CsNiBF6 (Imma)

The starting structure is that of CsMgAlF6 (Imma), with Mg replaced by Ni, and Al replaced by B.

VASP relaxed the atoms and the lattice in PBE+U, with PBE PAW potentials (B, F, Ni_pv, Cs_sv), a 520 eV cutoff, Gaussian smearing of 0.05 eV, U = 6.2 eV on Ni d and 5×5×5 k-points along the computed cell's own vectors. r2SCAN was run once at that geometry, with no U, from the same starting spins. The spins are collinear and spin–orbit coupling is left out, so no moment has an orbital part. An atom's moment is the part within a sphere round it, so the atoms' moments needn't add up to the cell's. In a test, such moments on V to Ni lay typically 0.2 to 0.4 μB from measured ordered moments. In a test, a search of spin orders like the one below ended with antiparallel spins for three in four known antiferromagnets, and with parallel ones for seven in eight ferromagnets.

Computing times, on virtual CPUs of a shared Intel Xeon server
Method | k-points | Work | Runs | Total CPU time
PBE+U (VASP) | 5×5×5 | 1 cell of 18 atoms, relaxed | 5 | 2.8 h
r2SCAN (VASP) | 5×5×5 | 1 cell of 18 atoms, fixed geometry | 1 | 76 min
A total includes any relaxation, mostly from another method's geometry, and further runs for band edges, spin states, other properties or references, whose cells and meshes can differ.

A machine-learned potential finds that the relaxed structure, once disturbed, distorts and gains about 262 meV per atom or more. The PBE+U formation energy is against the pure elements, each relaxed by the same method but with no U on Ni. It includes the fitted corrections of Wang et al. (2021) that the Materials Project uses: −0.462 eV for each F and −2.541 eV for each Ni. In a test on known compounds, such values lay typically 0.05 eV per atom from measured enthalpies, and over 0.18 in one case of ten. It doesn't show whether the crystal is stable against other compounds.

Net spin moment of the 18-atom cell: PBE+U gives 0.00 μB, r2SCAN gives 0.00 μB
Formation energy: PBE+U gives −2.595 eV/atom
Volume: PBE+U gives 12.96 Å³ per atom

In PBE+U the state given has antiparallel spins that cancel, and a gap at the computed k-points. Its spins started with sizes of 3 μB on Ni. The crystal was first relaxed from a start with parallel spins, and one other pattern of signs was then tried at that geometry. That lay 5 meV per atom of Ni below the first state, so it was relaxed in its turn and is the one given. The first had parallel spins, with a net moment of 4.00 μB for this cell. So small a difference leaves the true order open. The relaxation kept the symmetry of the atoms and their starting spins. Any distortions of under 0.02 Å were then averaged out.

The crystal is orthorhombic (Imma). Its 18-atom cell in extended XYZ format, in Å:
18
Lattice="-3.4287 3.5306 4.8191 3.4287 -3.5306 4.8191 3.4287 3.5306 -4.8191" pbc="T T T"
B 1.714 -1.765 2.41
B 1.714 1.765 -2.41
F 3.429 -1.765 2.848
F 0 1.765 3.952
F 4.901 -0.631 1.313
F 1.957 4.162 1.313
F 1.472 0.631 6.132
F 1.957 -0.631 1.313
F 0 5.296 1.971
F 3.429 1.765 0.867
F -1.472 4.162 3.506
F 1.472 -0.631 3.506
F 1.957 2.899 -1.313
F 1.472 4.162 3.506
Ni 0 0 4.819
Ni 3.429 0 0
Cs 3.429 1.765 3.751
Cs 0 1.765 1.068

Spin moments in μB, in the same order of atoms:
PBE+U: 0.00 0.00 0.00 0.00 −0.02 0.02 0.02 −0.02 0.00 0.00 −0.02 0.02 0.02 −0.02 1.84 −1.84 0.00 0.00
r2SCAN: 0.00 0.00 0.00 0.00 −0.03 0.03 0.03 −0.03 0.00 0.00 −0.03 0.03 0.03 −0.03 1.77 −1.77 0.00 0.00